Relaxed structures: Na5CoSO2

In Na5CoSO2, every Co atom was replaced by Mn or Ni. Each began in the structure of Na5CoSO2, and the atoms and the lattice relaxed within its symmetry.

Na5MnSO2 (P4/mmm), spin-polarized, relaxed in PBE (VASP):
{"group": "P4/mmm", "cell": {"a": 4.609, "c": 8.332}, "sites": [["Mn", "1a", 0, 0, 0], ["Na", "1b", 0, 0, 0.5], ["Na", "4i", 0, 0.5, 0.2634], ["O", "2g", 0, 0, 0.2217], ["S", "1d", 0.5, 0.5, 0.5]]}

Na5NiSO2 (P4/mmm), spin-polarized, relaxed in PBE (VASP):
{"group": "P4/mmm", "cell": {"a": 4.606, "c": 8.091}, "sites": [["Na", "1b", 0, 0, 0.5], ["Na", "4i", 0, 0.5, 0.2538], ["Ni", "1a", 0, 0, 0], ["O", "2g", 0, 0, 0.2189], ["S", "1d", 0.5, 0.5, 0.5]]}
